Relaxed structures: VPt2S4Te2

Sheets with different numbers of (001) layers were taken from layered VPt2S4Te2, stacked as in the bulk. Indices refer to the conventional cell of the ordered crystal (C2/m). Each sheet stands free in vacuum, and its atoms and in-plane lattice relaxed.

VPt2S4Te2 (C2/m), spin-polarized, relaxed in r2SCAN+D3(BJ):
{"group": "C2/m", "cell": {"a": 18.804, "b": 3.551, "c": 5.836, "beta": 95.48}, "sites": [["Pt", "4i", 0.1711, 0, 0.0292], ["S", "4i", 0.1093, 0.5, 0.8222], ["S", "4i", 0.2356, 0.5, 0.2258], ["Te", "4i", 0.0641, 0, 0.3052], ["V", "2b", 0, 0.5, 0]]}

VPt2S4Te2 (C2/m), spin-polarized, relaxed in rVV10:
{"group": "C2/m", "cell": {"a": 19.077, "b": 3.615, "c": 5.9, "beta": 96.8}, "sites": [["Pt", "4i", 0.1711, 0, 0.0312], ["S", "4i", 0.1071, 0.5, 0.8227], ["S", "4i", 0.2376, 0.5, 0.2291], ["Te", "4i", 0.065, 0, 0.3087], ["V", "2b", 0, 0.5, 0]]}

A sheet of VPt2S4Te2 (C2/m), 1 layer, spin-polarized, unstable to distortion according to a learned potential, relaxed in r2SCAN+D3(BJ):
9
Lattice="9.4937 0.0039 0 -0.6566 3.4654 0 0 0 16.6177" pbc="T T F"
Te 1.016 0.192 6.509
S 3.854 2.525 7.008
S 7.083 1.342 7.21
Pt 3.097 0.587 8.171
V -0.328 1.733 8.309
Pt 5.741 2.883 8.447
S 1.754 2.127 9.407
S 4.983 0.944 9.609
Te 7.821 3.277 10.109

A sheet of VPt2S4Te2 (C2/m), 1 layer, spin-polarized, unstable to distortion according to a learned potential, relaxed in rVV10:
9
Lattice="9.6168 -0.0027 0 -0.6676 3.5233 0 0 0 16.6177" pbc="T T F"
Te 1.004 0.19 6.482
S 3.902 2.564 6.983
S 7.194 1.363 7.197
Pt 3.131 0.593 8.167
V -0.334 1.762 8.309
Pt 5.818 2.927 8.451
S 1.755 2.157 9.42
S 5.048 0.956 9.635
Te 7.945 3.33 10.135

A sheet of VPt2S4Te2 (C2/m), 2 layers, spin-polarized, relaxed in r2SCAN+D3(BJ):
18
Lattice="9.3937 -0.0161 0 -0.657 3.4675 0 0 0 22.4787" pbc="T T F"
Te 0.783 0.148 6.533
S 3.726 2.502 6.867
S 6.881 1.304 6.996
Pt 2.95 0.559 8.016
V 8.747 1.657 8.348
Pt 5.603 2.858 8.292
S 1.581 2.096 9.19
S 4.858 0.92 9.473
Te 7.576 3.231 10.172
Te 1.821 0.345 12.306
S 4.539 2.656 13.006
S 7.816 1.481 13.289
V 0.65 1.919 14.13
Pt 3.794 0.719 14.187
Pt 6.447 3.018 14.462
S 2.516 2.273 15.483
S 5.672 1.075 15.611
Te 8.614 3.428 15.945

A sheet of VPt2S4Te2 (C2/m), 2 layers, spin-polarized, relaxed in rVV10:
18
Lattice="9.5255 -0.0238 0 -0.669 3.5307 0 0 0 22.4787" pbc="T T F"
Te 0.768 0.146 6.514
S 3.759 2.541 6.869
S 6.962 1.319 6.982
Pt 2.966 0.562 8.032
V 8.818 1.671 8.326
Pt 5.671 2.903 8.311
S 1.555 2.123 9.211
S 4.913 0.931 9.523
Te 7.712 3.29 10.203
Te 1.814 0.344 12.276
S 4.613 2.703 12.955
S 7.971 1.51 13.268
Pt 3.855 0.73 14.167
V 0.708 1.963 14.153
Pt 6.56 3.072 14.447
S 2.565 2.315 15.497
S 5.768 1.093 15.61
Te 8.758 3.488 15.965
